Relaxed structures: RuAgO3

In RuAgO3, every Ag atom was replaced by Li, Cu or Au. Each began in the structure of RuAgO3, and the atoms and the lattice relaxed within its symmetry.

RuAgO3 (Pmmm), relaxed in BEEF-vdW (VASP):
{"group": "Pmmm", "cell": {"a": 3.124, "b": 3.679, "c": 5.495}, "sites": [["Ag", "1a", 0, 0, 0], ["O", "1d", 0.5, 0, 0.5], ["O", "2r", 0, 0.5, 0.2581], ["Ru", "1h", 0.5, 0.5, 0.5]]}

RuAgO3 (Pmmm), relaxed in r2SCAN+rVV10 (our DFT code):
{"group": "Pmmm", "cell": {"a": 3.057, "b": 3.631, "c": 5.314}, "sites": [["Ag", "1a", 0, 0, 0], ["O", "1d", 0.5, 0, 0.5], ["O", "2r", 0, 0.5, 0.2518], ["Ru", "1h", 0.5, 0.5, 0.5]]}

RuAgO3 (Pmmm), relaxed in HSE06 (our DFT code):
{"group": "Pmmm", "cell": {"a": 3.066, "b": 3.609, "c": 5.412}, "sites": [["Ag", "1a", 0, 0, 0], ["O", "1d", 0.5, 0, 0.5], ["O", "2r", 0, 0.5, 0.2601], ["Ru", "1h", 0.5, 0.5, 0.5]]}

RuLiO3 (Pmmm), unstable to distortion according to a learned potential, relaxed in PBEsol (our DFT code):
{"group": "Pmmm", "cell": {"a": 3.062, "b": 3.622, "c": 5.043}, "sites": [["Li", "1a", 0, 0, 0], ["O", "1d", 0.5, 0, 0.5], ["O", "2r", 0, 0.5, 0.2495], ["Ru", "1h", 0.5, 0.5, 0.5]]}

RuLiO3 (Pmmm), unstable to distortion according to a learned potential, relaxed in BEEF-vdW (VASP):
{"group": "Pmmm", "cell": {"a": 3.114, "b": 3.653, "c": 5.149}, "sites": [["Li", "1a", 0, 0, 0], ["O", "1d", 0.5, 0, 0.5], ["O", "2r", 0, 0.5, 0.249], ["Ru", "1h", 0.5, 0.5, 0.5]]}

RuLiO3 (Pmmm), unstable to distortion according to a learned potential, relaxed in r2SCAN+rVV10 (our DFT code):
{"group": "Pmmm", "cell": {"a": 3.054, "b": 3.619, "c": 5.063}, "sites": [["Li", "1a", 0, 0, 0], ["O", "1d", 0.5, 0, 0.5], ["O", "2r", 0, 0.5, 0.2488], ["Ru", "1h", 0.5, 0.5, 0.5]]}

RuLiO3 (Pmmm), unstable to distortion according to a learned potential, relaxed in HSE06 (our DFT code):
{"group": "Pmmm", "cell": {"a": 3.067, "b": 3.569, "c": 5.227}, "sites": [["Li", "1a", 0, 0, 0], ["O", "1d", 0.5, 0, 0.5], ["O", "2r", 0, 0.5, 0.2583], ["Ru", "1h", 0.5, 0.5, 0.5]]}

RuCuO3 (Pmmm), unstable to distortion according to a learned potential, relaxed in PBEsol (our DFT code):
{"group": "Pmmm", "cell": {"a": 3.067, "b": 3.544, "c": 5.061}, "sites": [["Cu", "1a", 0, 0, 0], ["O", "1d", 0.5, 0, 0.5], ["O", "2r", 0, 0.5, 0.2365], ["Ru", "1h", 0.5, 0.5, 0.5]]}

RuCuO3 (Pmmm), unstable to distortion according to a learned potential, relaxed in BEEF-vdW (VASP):
{"group": "Pmmm", "cell": {"a": 3.134, "b": 3.591, "c": 5.199}, "sites": [["Cu", "1a", 0, 0, 0], ["O", "1d", 0.5, 0, 0.5], ["O", "2r", 0, 0.5, 0.2391], ["Ru", "1h", 0.5, 0.5, 0.5]]}

RuCuO3 (Pmmm), unstable to distortion according to a learned potential, relaxed in r2SCAN+rVV10 (our DFT code):
{"group": "Pmmm", "cell": {"a": 3.066, "b": 3.542, "c": 5.073}, "sites": [["Cu", "1a", 0, 0, 0], ["O", "1d", 0.5, 0, 0.5], ["O", "2r", 0, 0.5, 0.2358], ["Ru", "1h", 0.5, 0.5, 0.5]]}

RuCuO3 (Pmmm), unstable to distortion according to a learned potential, relaxed in HSE06 (our DFT code):
{"group": "Pmmm", "cell": {"a": 3.079, "b": 3.529, "c": 5.118}, "sites": [["Cu", "1a", 0, 0, 0], ["O", "1d", 0.5, 0, 0.5], ["O", "2r", 0, 0.5, 0.2417], ["Ru", "1h", 0.5, 0.5, 0.5]]}

RuAuO3 (Pmmm), unstable to distortion according to a learned potential, relaxed in PBEsol (our DFT code):
{"group": "Pmmm", "cell": {"a": 3.052, "b": 3.612, "c": 5.309}, "sites": [["Au", "1a", 0, 0, 0], ["O", "1d", 0.5, 0, 0.5], ["O", "2r", 0, 0.5, 0.2439], ["Ru", "1h", 0.5, 0.5, 0.5]]}

RuAuO3 (Pmmm), unstable to distortion according to a learned potential, relaxed in BEEF-vdW (VASP):
{"group": "Pmmm", "cell": {"a": 3.14, "b": 3.661, "c": 5.45}, "sites": [["Au", "1a", 0, 0, 0], ["O", "1d", 0.5, 0, 0.5], ["O", "2r", 0, 0.5, 0.2482], ["Ru", "1h", 0.5, 0.5, 0.5]]}

RuAuO3 (Pmmm), unstable to distortion according to a learned potential, relaxed in r2SCAN+rVV10 (our DFT code):
{"group": "Pmmm", "cell": {"a": 3.065, "b": 3.614, "c": 5.298}, "sites": [["Au", "1a", 0, 0, 0], ["O", "1d", 0.5, 0, 0.5], ["O", "2r", 0, 0.5, 0.243], ["Ru", "1h", 0.5, 0.5, 0.5]]}

RuAuO3 (Pmmm), unstable to distortion according to a learned potential, relaxed in HSE06 (our DFT code):
{"group": "Pmmm", "cell": {"a": 3.084, "b": 3.595, "c": 5.299}, "sites": [["Au", "1a", 0, 0, 0], ["O", "1d", 0.5, 0, 0.5], ["O", "2r", 0, 0.5, 0.2453], ["Ru", "1h", 0.5, 0.5, 0.5]]}

RuLiO3 (Pmmm), held on the lattice of RuAgO3, relaxed in r2SCAN (our DFT code):
{"group": "Pmmm", "cell": {"a": 3.074, "b": 3.636, "c": 5.346}, "sites": [["Li", "1a", 0, 0, 0], ["O", "1d", 0.5, 0, 0.5], ["O", "2r", 0, 0.5, 0.2595], ["Ru", "1h", 0.5, 0.5, 0.5]]}

RuLiO3 (Pmmm), held on the lattice of RuAgO3, relaxed in PBEsol (our DFT code):
{"group": "Pmmm", "cell": {"a": 3.061, "b": 3.623, "c": 5.311}, "sites": [["Li", "1a", 0, 0, 0], ["O", "1d", 0.5, 0, 0.5], ["O", "2r", 0, 0.5, 0.2581], ["Ru", "1h", 0.5, 0.5, 0.5]]}

RuLiO3 (Pmmm), held on the lattice of RuAgO3, relaxed in BEEF-vdW (VASP):
{"group": "Pmmm", "cell": {"a": 3.124, "b": 3.679, "c": 5.496}, "sites": [["Li", "1a", 0, 0, 0], ["O", "1d", 0.5, 0, 0.5], ["O", "2r", 0, 0.5, 0.2605], ["Ru", "1h", 0.5, 0.5, 0.5]]}

RuLiO3 (Pmmm), held on the lattice of RuAgO3, relaxed in r2SCAN+rVV10 (our DFT code):
{"group": "Pmmm", "cell": {"a": 3.057, "b": 3.631, "c": 5.315}, "sites": [["Li", "1a", 0, 0, 0], ["O", "1d", 0.5, 0, 0.5], ["O", "2r", 0, 0.5, 0.2572], ["Ru", "1h", 0.5, 0.5, 0.5]]}

RuLiO3 (Pmmm), held on the lattice of RuAgO3, relaxed in HSE06 (our DFT code):
{"group": "Pmmm", "cell": {"a": 3.066, "b": 3.609, "c": 5.412}, "sites": [["Li", "1a", 0, 0, 0], ["O", "1d", 0.5, 0, 0.5], ["O", "2r", 0, 0.5, 0.2645], ["Ru", "1h", 0.5, 0.5, 0.5]]}
